Mo3MnGa2C2 (P3m1)

The starting structure is a calculated one from the Open Quantum Materials Database.

Our DFT code relaxed the cell in r2SCAN, with our DFT code's soft PAW datasets, plane waves to 500 eV, Gaussian smearing of 0.1 eV. That geometry also served for the hybrid HSE06 (our DFT code). A copy was also relaxed with PBEsol (our DFT code).

Computing times, on virtual CPUs of a shared AMD EPYC server
Method | k-points | One run
r2SCAN (our DFT code) | 14×14×3 | 66 s on 4 CPUs
r2SCAN (VASP) | 14×14×3 | not given
PBEsol (our DFT code) | 14×14×3 | 51 s on 2 CPUs
r2SCAN (our DFT code, second run) | 14×14×3 | 1.7 min on 1 CPU
HSE06 (our DFT code) | 13×13×3 | 3.8 min on 12 CPUs
PBEsol+DMFT (w2dynamics) | 12×12×4 | not given
One run is the wall time to compute the 8-atom cell from scratch, at fixed geometry with those k-points, plus any analysis of its bands, orbitals and charges, which differs between methods. DMFT's k-points and times are for primitive cells, which can have fewer atoms, and one run covers its bands and all the iterations of its loop.

r2SCAN tends to overstate a metal's moments. The formation energy's elemental references include diamond-cubic C and antiferromagnetic fcc Mn. HSE06 tends to make a metal's bands too wide and its moments too large, so a GGA is often nearer to measurement. The density of states is a broadened average over interpolated bands, and can be 20% or more from the value at the Fermi level itself. The spins were started parallel, and another order may lie lower.

The crystal is trigonal, P3m1 (No. 156), with a = 3.024 Å, c = 12.925 Å. Its sites are C 1c (2/3, 1/3, 0.4218), 1c (2/3, 1/3, 0.9086); Mn 1b (1/3, 2/3, 0.8308); Ga 1a (0, 0, 0.6757), 1b (1/3, 2/3, 0.1661); Mo 1a (0, 0, 0.0006), 1a (0, 0, 0.3298), 1b (1/3, 2/3, 0.5136).

Formation energy (eV/atom): r2SCAN gives −0.165, PBEsol gives −0.201
Spin moment per atom (μB): r2SCAN gives 0.28, HSE06 gives 0.31, PBEsol gives 0.21
Volume per atom (Å³): r2SCAN gives 12.80, PBEsol gives 12.41
Bulk modulus (GPa): PBEsol gives 204
Density of states at E_F (states/eV per atom): r2SCAN gives 0.52, HSE06 gives 0.37, PBEsol gives 0.49
Shear modulus (GPa): PBEsol gives 109

It has no band gap in r2SCAN, and the states at the Fermi level are mainly Mo d and Mn d. It has none in HSE06 either. Dynamical mean-field theory (PBEsol+DMFT in w2dynamics; U = 6 eV and J = 0.76 eV on Mn d; U = 3.2 eV and J = 0.53 eV on Mo d) describes the paramagnet at 600 K. Such results depend on U and J. The paramagnet is a bad metal, in which d electrons of Mn scatter too strongly to form quasiparticles, so it has no mass enhancement. It has unscreened d moments of up to 1.8 μB.

At 0 K, PBEsol finds no imaginary vibration at the zone centre.